Relaxed structures: Ga7AlAs2Sb6

In Ga7AlAs2Sb6, every Ga atom was replaced by B or In. Each began in the structure of Ga7AlAs2Sb6, and the atoms and the lattice relaxed within its symmetry.

B7AlAs2Sb6 (Pm), relaxed in PBEsol (VASP):
{"group": "Pm", "cell": {"a": 7.476, "b": 3.676, "c": 10.504, "beta": 90.19}, "sites": [["Al", "1a", 0.0174, 0, 0.9897], ["As", "1a", 0.2798, 0, 0.8664], ["As", "1b", 0.4918, 0.5, 0.1223], ["B", "1a", 0.0014, 0, 0.4968], ["B", "1a", 0.4891, 0, 0.0047], ["B", "1a", 0.4977, 0, 0.5018], ["B", "1b", 0.2641, 0.5, 0.7557], ["B", "1b", 0.2697, 0.5, 0.2507], ["B", "1b", 0.7233, 0.5, 0.2473], ["B", "1b", 0.7417, 0.5, 0.7433], ["Sb", "1a", 0.2587, 0, 0.3756], ["Sb", "1a", 0.727, 0, 0.8676], ["Sb", "1a", 0.7382, 0, 0.3754], ["Sb", "1b", 0.0031, 0.5, 0.6286], ["Sb", "1b", 0.4987, 0.5, 0.6213], ["Sb", "1b", 0.9985, 0.5, 0.1527]]}

In7AlAs2Sb6 (Pm), relaxed in PBEsol (VASP):
{"group": "Pm", "cell": {"a": 9.005, "b": 4.508, "c": 12.709, "beta": 90.09}, "sites": [["Al", "1a", 0.0138, 0, 0.0059], ["As", "1a", 0.244, 0, 0.1148], ["As", "1b", 0.4967, 0.5, 0.8809], ["In", "1a", 0.0006, 0, 0.5029], ["In", "1a", 0.4901, 0, 0.9947], ["In", "1a", 0.4984, 0, 0.4969], ["In", "1b", 0.2459, 0.5, 0.2313], ["In", "1b", 0.2575, 0.5, 0.7603], ["In", "1b", 0.7423, 0.5, 0.7644], ["In", "1b", 0.7513, 0.5, 0.2439], ["Sb", "1a", 0.2532, 0, 0.6307], ["Sb", "1a", 0.7465, 0, 0.6315], ["Sb", "1a", 0.7577, 0, 0.114], ["Sb", "1b", 0.0033, 0.5, 0.3716], ["Sb", "1b", 0.0041, 0.5, 0.8903], ["Sb", "1b", 0.4948, 0.5, 0.3659]]}

In7AlAs2Sb6 (Pm), held on the lattice of Ga7AlAs2Sb6, relaxed in r2SCAN (VASP):
{"group": "Pm", "cell": {"a": 8.541, "b": 4.271, "c": 12.013, "beta": 90.03}, "sites": [["Al", "1a", 0.028, 0, 0.0052], ["As", "1a", 0.2606, 0, 0.1122], ["As", "1b", 0.4755, 0.5, 0.8809], ["In", "1a", 0.0562, 0, 0.4963], ["In", "1a", 0.5136, 0, 0.9935], ["In", "1a", 0.5494, 0, 0.4926], ["In", "1b", 0.2074, 0.5, 0.2239], ["In", "1b", 0.2264, 0.5, 0.7601], ["In", "1b", 0.7047, 0.5, 0.2477], ["In", "1b", 0.7149, 0.5, 0.7572], ["Sb", "1a", 0.2995, 0, 0.6359], ["Sb", "1a", 0.7739, 0, 0.1214], ["Sb", "1a", 0.7951, 0, 0.6314], ["Sb", "1b", 0.4488, 0.5, 0.375], ["Sb", "1b", 0.9712, 0.5, 0.3731], ["Sb", "1b", 0.9748, 0.5, 0.8934]]}

In7AlAs2Sb6 (Pm), held on the lattice of Ga7AlAs2Sb6, relaxed in PBEsol (VASP):
{"group": "Pm", "cell": {"a": 8.524, "b": 4.261, "c": 11.971, "beta": 90.04}, "sites": [["Al", "1a", 0.0335, 0, 0.005], ["As", "1a", 0.273, 0, 0.1084], ["As", "1b", 0.469, 0.5, 0.8795], ["In", "1a", 0.0828, 0, 0.4898], ["In", "1a", 0.5332, 0, 0.9903], ["In", "1a", 0.5637, 0, 0.4891], ["In", "1b", 0.1952, 0.5, 0.2164], ["In", "1b", 0.2091, 0.5, 0.7618], ["In", "1b", 0.6841, 0.5, 0.254], ["In", "1b", 0.7014, 0.5, 0.7458], ["Sb", "1a", 0.3143, 0, 0.644], ["Sb", "1a", 0.7825, 0, 0.1323], ["Sb", "1a", 0.8141, 0, 0.6278], ["Sb", "1b", 0.4254, 0.5, 0.385], ["Sb", "1b", 0.9543, 0.5, 0.8959], ["Sb", "1b", 0.9646, 0.5, 0.3747]]}
